Computed properties of NbNiAl2 (I-4m2)

The starting structure is that of NbAl3 (I4/mmm), with 1/3 of the Al replaced by Ni in one ordered arrangement.

Structure relaxed by PBE in the program GPAW. Relaxed separately: the machine-learned potential PET-OMat-S.

Computing times, on virtual CPUs of a shared server
Method | k-points | One run
PBE (GPAW) | 10×10×10 | 2.5 min on 4 CPUs
PET-OMat-S | n/a | under 1 s on 1 CPU
One run is the wall time to compute the 4-atom cell from scratch, at fixed geometry with those k-points, plus any analysis of its bands, orbitals and charges, which differs between methods.

The density of states is a broadened average over interpolated bands, and can be 20% or more from the value at the Fermi level itself. The properties listed below are for a state with no moment on Ni. The Fermi velocity is from interpolated bands, which at times puts it 10 to 20% too low.

The crystal is tetragonal (I-4m2). Its primitive cell in JSON:
{"lattice_angstrom": [[0.0, -3.8053, 0.0], [-3.8053, 0.0, 0.0], [1.9027, -1.9027, -4.0989]], "species": ["Al", "Al", "Ni", "Nb"], "fractional": [[0.5, 0.5, 0.0], [0.25, 0.25, 0.5], [0.75, 0.75, 0.5], [0.0, 0.0, 0.0]]}

Property | Method and value
Formation energy (eV/atom) | PBE gives −0.276, PET-OMat-S gives −0.276
Volume per atom (Å³) | PBE gives 14.84, PET-OMat-S gives 14.82
Bulk modulus (GPa) | PET-OMat-S gives 135
Density of states at E_F (states/eV per atom) | PBE gives 0.87
Shear modulus (GPa) | PET-OMat-S gives 46
Highest phonon at Γ (cm⁻¹) | PBE gives 361, PET-OMat-S gives 365
Mean Fermi velocity (10⁵ m/s) | PBE gives 2.9

It has no band gap in PBE, and the states at the Fermi level are mainly Ni d and Nb d.

At 0 K, PBE finds no imaginary vibration at the zone centre.